Relaxed structures: Pt3CdO6

In Pt3CdO6, one Cd atom in 4 was replaced by Zn, Ga or Ag. All runs used one cell of 40 atoms, in which the atoms and the lattice relaxed.

Pt3CdO6 (Cmmm), relaxed in r2SCAN+D3(BJ)-ATM:
{"group": "Cmmm", "cell": {"a": 7.214, "b": 10.179, "c": 3.181}, "sites": [["Cd", "2a", 0, 0, 0], ["O", "4j", 0, 0.1624, 0.5], ["O", "8p", 0.2063, 0.3706, 0], ["Pt", "2b", 0, 0.5, 0], ["Pt", "4f", 0.25, 0.25, 0.5]]}

Pt3CdO6 (Cmmm), relaxed in HSE06:
{"group": "Cmmm", "cell": {"a": 7.195, "b": 10.175, "c": 3.162}, "sites": [["Cd", "2a", 0, 0, 0], ["O", "4j", 0, 0.1637, 0.5], ["O", "8p", 0.2049, 0.369, 0], ["Pt", "2b", 0, 0.5, 0], ["Pt", "4f", 0.25, 0.25, 0.5]]}

Zn substituting for Cd in Pt3CdO6 (Cmmm), 1 in 4, relaxed in r2SCAN:
{"group": "Immm", "cell": {"a": 7.199, "b": 10.124, "c": 12.746}, "sites": [["Cd", "2c", 0, 0, 0.5], ["Cd", "4i", 0, 0, 0.2497], ["O", "8l", 0, 0.1544, 0.1186], ["O", "8l", 0, 0.1636, 0.3741], ["O", "8n", 0.206, 0.369, 0], ["O", "8n", 0.2087, 0.3734, 0.5], ["O", "16o", 0.2067, 0.3704, 0.2489], ["Pt", "2b", 0, 0.5, 0.5], ["Pt", "2d", 0, 0.5, 0], ["Pt", "4j", 0, 0.5, 0.2488], ["Pt", "16o", 0.249, 0.2474, 0.1245], ["Zn", "2a", 0, 0, 0]]}

Zn substituting for Cd in Pt3CdO6 (Cmmm), 1 in 4, relaxed in PBEsol:
{"group": "Immm", "cell": {"a": 7.172, "b": 10.086, "c": 12.719}, "sites": [["Cd", "2c", 0, 0, 0.5], ["Cd", "4i", 0, 0, 0.2497], ["O", "8l", 0, 0.1544, 0.1188], ["O", "8l", 0, 0.1634, 0.3741], ["O", "8n", 0.2061, 0.3693, 0], ["O", "8n", 0.209, 0.3738, 0.5], ["O", "16o", 0.2069, 0.3707, 0.2489], ["Pt", "2b", 0, 0.5, 0.5], ["Pt", "2d", 0, 0.5, 0], ["Pt", "4j", 0, 0.5, 0.2488], ["Pt", "16o", 0.249, 0.2474, 0.1245], ["Zn", "2a", 0, 0, 0]]}

Zn substituting for Cd in Pt3CdO6 (Cmmm), 1 in 4, relaxed in r2SCAN+D3(BJ)-ATM:
{"group": "Immm", "cell": {"a": 7.188, "b": 10.109, "c": 12.717}, "sites": [["Cd", "2c", 0, 0, 0.5], ["Cd", "4i", 0, 0, 0.2497], ["O", "8l", 0, 0.1544, 0.1185], ["O", "8l", 0, 0.1637, 0.3741], ["O", "8n", 0.2062, 0.3691, 0], ["O", "8n", 0.209, 0.3736, 0.5], ["O", "16o", 0.2069, 0.3705, 0.2489], ["Pt", "2b", 0, 0.5, 0.5], ["Pt", "2d", 0, 0.5, 0], ["Pt", "4j", 0, 0.5, 0.2488], ["Pt", "16o", 0.249, 0.2473, 0.1245], ["Zn", "2a", 0, 0, 0]]}

Zn substituting for Cd in Pt3CdO6 (Cmmm), 1 in 4, relaxed in HSE06:
{"group": "Immm", "cell": {"a": 7.172, "b": 10.105, "c": 12.642}, "sites": [["Cd", "2c", 0, 0, 0.5], ["Cd", "4i", 0, 0, 0.2496], ["O", "8l", 0, 0.1564, 0.1191], ["O", "8l", 0, 0.1649, 0.3742], ["O", "8n", 0.2048, 0.3676, 0], ["O", "8n", 0.2075, 0.3719, 0.5], ["O", "16o", 0.2055, 0.3689, 0.249], ["Pt", "2b", 0, 0.5, 0.5], ["Pt", "2d", 0, 0.5, 0], ["Pt", "4j", 0, 0.5, 0.2489], ["Pt", "16o", 0.2491, 0.2476, 0.1245], ["Zn", "2a", 0, 0, 0]]}

Ga substituting for Cd in Pt3CdO6 (Cmmm), 1 in 4, spin-polarized, relaxed in r2SCAN:
{"group": "Immm", "cell": {"a": 7.145, "b": 10.067, "c": 12.967}, "sites": [["Cd", "2c", 0, 0, 0.5], ["Cd", "4i", 0, 0, 0.253], ["Ga", "2a", 0, 0, 0], ["O", "8l", 0, 0.1463, 0.1155], ["O", "8l", 0, 0.1638, 0.374], ["O", "8n", 0.2057, 0.3666, 0], ["O", "8n", 0.2107, 0.3753, 0.5], ["O", "16o", 0.2069, 0.3694, 0.2476], ["Pt", "2b", 0, 0.5, 0.5], ["Pt", "2d", 0, 0.5, 0], ["Pt", "4j", 0, 0.5, 0.2467], ["Pt", "16o", 0.2493, 0.2451, 0.1243]]}

Ga substituting for Cd in Pt3CdO6 (Cmmm), 1 in 4, spin-polarized, relaxed in PBEsol (doubtful):
{"group": "Immm", "cell": {"a": 7.117, "b": 10.043, "c": 12.936}, "sites": [["Cd", "2c", 0, 0, 0.5], ["Cd", "4i", 0, 0, 0.2533], ["Ga", "2a", 0, 0, 0], ["O", "8l", 0, 0.1475, 0.1169], ["O", "8l", 0, 0.1634, 0.3742], ["O", "8n", 0.2054, 0.3668, 0], ["O", "8n", 0.2107, 0.3751, 0.5], ["O", "16o", 0.2068, 0.3695, 0.2476], ["Pt", "2b", 0, 0.5, 0.5], ["Pt", "2d", 0, 0.5, 0], ["Pt", "4j", 0, 0.5, 0.2467], ["Pt", "16o", 0.2492, 0.2453, 0.1244]]}

Ga substituting for Cd in Pt3CdO6 (Cmmm), 1 in 4, spin-polarized, relaxed in r2SCAN+D3(BJ)-ATM:
{"group": "Immm", "cell": {"a": 7.133, "b": 10.052, "c": 12.94}, "sites": [["Cd", "2c", 0, 0, 0.5], ["Cd", "4i", 0, 0, 0.2531], ["Ga", "2a", 0, 0, 0], ["O", "8l", 0, 0.1462, 0.1155], ["O", "8l", 0, 0.1638, 0.374], ["O", "8n", 0.2059, 0.3667, 0], ["O", "8n", 0.2111, 0.3755, 0.5], ["O", "16o", 0.2072, 0.3695, 0.2476], ["Pt", "2b", 0, 0.5, 0.5], ["Pt", "2d", 0, 0.5, 0], ["Pt", "4j", 0, 0.5, 0.2467], ["Pt", "16o", 0.2492, 0.245, 0.1243]]}

Ag substituting for Cd in Pt3CdO6 (Cmmm), 1 in 4, spin-polarized, relaxed in r2SCAN:
{"group": "Immm", "cell": {"a": 7.241, "b": 10.254, "c": 12.626}, "sites": [["Ag", "2a", 0, 0, 0], ["Cd", "2c", 0, 0, 0.5], ["Cd", "4i", 0, 0, 0.2448], ["O", "8l", 0, 0.1616, 0.3736], ["O", "8l", 0, 0.1663, 0.1238], ["O", "8n", 0.2025, 0.3682, 0.5], ["O", "8n", 0.2068, 0.3722, 0], ["O", "16o", 0.2056, 0.3709, 0.2512], ["Pt", "2b", 0, 0.5, 0.5], ["Pt", "2d", 0, 0.5, 0], ["Pt", "4j", 0, 0.5, 0.2519], ["Pt", "16o", 0.2495, 0.2485, 0.3751]]}

Ag substituting for Cd in Pt3CdO6 (Cmmm), 1 in 4, spin-polarized, relaxed in PBEsol:
{"group": "Immm", "cell": {"a": 7.21, "b": 10.213, "c": 12.606}, "sites": [["Ag", "2a", 0, 0, 0], ["Cd", "2c", 0, 0, 0.5], ["Cd", "4i", 0, 0, 0.245], ["O", "8l", 0, 0.1616, 0.3739], ["O", "8l", 0, 0.1658, 0.1238], ["O", "8n", 0.2038, 0.3692, 0.5], ["O", "8n", 0.2068, 0.3724, 0], ["O", "16o", 0.2059, 0.3712, 0.2512], ["Pt", "2b", 0, 0.5, 0.5], ["Pt", "2d", 0, 0.5, 0], ["Pt", "4j", 0, 0.5, 0.2519], ["Pt", "16o", 0.2497, 0.2486, 0.3751]]}

Ag substituting for Cd in Pt3CdO6 (Cmmm), 1 in 4, spin-polarized, relaxed in r2SCAN+D3(BJ)-ATM:
{"group": "Immm", "cell": {"a": 7.23, "b": 10.238, "c": 12.598}, "sites": [["Ag", "2a", 0, 0, 0], ["Cd", "2c", 0, 0, 0.5], ["Cd", "4i", 0, 0, 0.2449], ["O", "8l", 0, 0.1616, 0.3736], ["O", "8l", 0, 0.1662, 0.1238], ["O", "8n", 0.2027, 0.3684, 0.5], ["O", "8n", 0.207, 0.3724, 0], ["O", "16o", 0.2058, 0.371, 0.2512], ["Pt", "2b", 0, 0.5, 0.5], ["Pt", "2d", 0, 0.5, 0], ["Pt", "4j", 0, 0.5, 0.2518], ["Pt", "16o", 0.2496, 0.2486, 0.3751]]}
